Relaxed structures: CuZnSe2

In CuZnSe2, one Cu atom in 7 was replaced by Ga or In. All runs used one cell of 28 atoms, in which the atoms and the lattice relaxed.

CuZnSe2 (R3m), relaxed in PBE (GPAW):
{"group": "R3m", "cell": {"a": 3.963, "c": 19.593}, "sites": [["Cu", "3a", 0, 0, 0.6264], ["Se", "3a", 0, 0, 0.5021], ["Se", "3a", 0, 0, 0.9977], ["Zn", "3a", 0, 0, 0.1238]]}

Ga substituting for Cu in CuZnSe2 (R3m), 1 in 7, relaxed in PBE (GPAW):
{"group": "R3", "cell": {"a": 10.532, "c": 19.667}, "sites": [["Cu", "9b", 0.0409, 0.8063, 0.7551], ["Cu", "9b", 0.146, 0.43, 0.0883], ["Ga", "3a", 0, 0, 0.0877], ["Se", "3a", 0, 0, 0.214], ["Se", "3a", 0, 0, 0.7169], ["Se", "9b", 0.047, 0.809, 0.8788], ["Se", "9b", 0.0485, 0.8125, 0.3829], ["Se", "9b", 0.1391, 0.4221, 0.7158], ["Se", "9b", 0.1428, 0.4299, 0.2125], ["Zn", "3a", 0, 0, 0.5912], ["Zn", "9b", 0.0499, 0.8058, 0.2576], ["Zn", "9b", 0.1434, 0.4297, 0.5891]]}

In substituting for Cu in CuZnSe2 (R3m), 1 in 7, relaxed in PBE (GPAW):
{"group": "R3", "cell": {"a": 10.58, "c": 19.783}, "sites": [["Cu", "9b", 0.0401, 0.808, 0.8984], ["Cu", "9b", 0.1468, 0.4339, 0.2311], ["In", "3a", 0, 0, 0.2305], ["Se", "3a", 0, 0, 0.3637], ["Se", "3a", 0, 0, 0.8591], ["Se", "9b", 0.0465, 0.8091, 0.5268], ["Se", "9b", 0.0471, 0.8095, 0.0218], ["Se", "9b", 0.1277, 0.4083, 0.856], ["Se", "9b", 0.145, 0.4297, 0.3547], ["Zn", "3a", 0, 0, 0.7337], ["Zn", "9b", 0.0494, 0.8033, 0.402], ["Zn", "9b", 0.1414, 0.427, 0.7302]]}
